Relaxed structures: Hf3ZrSe8

Biaxial strain was applied to Hf3ZrSe8 in the (100) plane. Positive strain is tensile. Indices refer to the conventional cell of the ordered crystal (C2/m). On the hexagonal axes of the simpler crystal in which Zr and Hf aren't told apart, (100) is of the type {0001}. The atoms and the rest of the lattice relaxed, so that the only stress is the imposed one.

Hf3ZrSe8 (C2/m), -0.8% biaxial strain in the (100) plane, relaxed in PBE+D3(BJ) (VASP):
{"group": "C2/m", "cell": {"a": 25.166, "b": 3.694, "c": 6.385, "beta": 104.65}, "sites": [["Hf", "2a", 0, 0, 0], ["Hf", "4i", 0.25, 0.5, 0.75], ["Se", "4i", 0.0659, 0.5, 0.9016], ["Se", "4i", 0.0662, 0, 0.3971], ["Se", "4i", 0.1845, 0, 0.8511], ["Se", "4i", 0.1845, 0.5, 0.3512], ["Zr", "2d", 0, 0.5, 0.5]]}

Hf3ZrSe8 (C2/m), -1.6% biaxial strain in the (100) plane, relaxed in PBE+D3(BJ) (VASP):
{"group": "C2/m", "cell": {"a": 25.224, "b": 3.664, "c": 6.334, "beta": 104.54}, "sites": [["Hf", "2a", 0, 0, 0], ["Hf", "4i", 0.25, 0.5, 0.75], ["Se", "4i", 0.0662, 0.5, 0.2304], ["Se", "4i", 0.0665, 0, 0.7354], ["Se", "4i", 0.1841, 0, 0.5177], ["Se", "4i", 0.1842, 0.5, 0.0177], ["Zr", "2d", 0, 0.5, 0.5]]}

Hf3ZrSe8 (C2/m), -2.4% biaxial strain in the (100) plane, relaxed in PBE+D3(BJ) (VASP):
{"group": "C2/m", "cell": {"a": 25.276, "b": 3.635, "c": 6.282, "beta": 104.36}, "sites": [["Hf", "2a", 0, 0, 0], ["Hf", "4i", 0.25, 0.5, 0.75], ["Se", "4i", 0.0666, 0.5, 0.2308], ["Se", "4i", 0.0669, 0, 0.7358], ["Se", "4i", 0.1838, 0, 0.5174], ["Se", "4i", 0.1838, 0.5, 0.0174], ["Zr", "2d", 0, 0.5, 0.5]]}

Hf3ZrSe8 (C2/m), -2.4% biaxial strain in the (100) plane, other dimensions held, relaxed in PBE+D3(BJ) (VASP):
{"group": "C2/m", "cell": {"a": 25.068, "b": 3.635, "c": 6.282, "beta": 104.47}, "sites": [["Hf", "2a", 0, 0, 0], ["Hf", "4i", 0.25, 0.5, 0.75], ["Se", "4i", 0.0671, 0.5, 0.9026], ["Se", "4i", 0.0674, 0, 0.3983], ["Se", "4i", 0.1833, 0, 0.85], ["Se", "4i", 0.1833, 0.5, 0.35], ["Zr", "2d", 0, 0.5, 0.5]]}
